Computed properties of Al5Sc3 (Cmmm)

Al5Sc3 was modelled from Mg5Sc3 (Cmmm) by replacing Mg by Al.

Method
PBEsol: plane-wave DFT, gave the structure
HSE06: hybrid DFT, relaxed for itself
PET-OMAD-S: machine-learned potential, relaxed for itself

Computing times, on virtual CPUs of a shared AMD EPYC server
Method | k-points | One run
PBEsol | 7×7×8 | 34 s on 1 CPU
r2SCAN | 7×7×8 | 29 s on 1 CPU
HSE06 | 6×6×7 | 43 s on 4 CPUs
PET-OMAD-S | n/a | under 1 s on 1 CPU
One run is the wall time to compute the 8-atom cell from scratch, at fixed geometry with those k-points, plus any analysis of its bands, orbitals and charges, which differs between methods.

The cell's proportions changed by 36% as it relaxed. HSE06 tends to make a metal's bands too wide and its moments too large, so a GGA is often nearer to measurement. The density of states is a broadened average over interpolated bands, and can be 20% or more from the value at the Fermi level itself.

Structure
Orthorhombic, Cmmm (No. 65), with a = 8.317 Å, b = 8.342 Å, c = 4.177 Å
Al 2b (0, 1/2, 0), 4e (1/4, 1/4, 0), 4h (0.243, 0, 1/2)
Sc 2a (0, 0, 0), 4j (0, 0.265, 1/2)

Properties
Formation energy (eV/atom): PBEsol gives −0.434, HSE06 gives −0.461, PET-OMAD-S gives −0.423
Volume per atom (Å³): PBEsol gives 18.12, HSE06 gives 18.53, PET-OMAD-S gives 18.01
Bulk modulus (GPa): PBEsol gives 84, HSE06 gives 84, PET-OMAD-S gives 66
Density of states at E_F (states/eV per atom): PBEsol gives 0.58, HSE06 gives 0.39
Shear modulus (GPa): PBEsol gives 57, HSE06 gives 59, PET-OMAD-S gives 52
Debye temperature from elasticity (K): PBEsol gives 540, HSE06 gives 551, PET-OMAD-S gives 511
Highest phonon at Γ (cm⁻¹): PBEsol gives 320, PET-OMAD-S gives 303

It has no band gap in PBEsol, and the states at the Fermi level are mainly Sc d. It has none in HSE06 either.

Stability
At 0 K, PBEsol finds no imaginary vibration at the zone centre, though PET-OMAD-S finds a vibration that is very soft or unstable.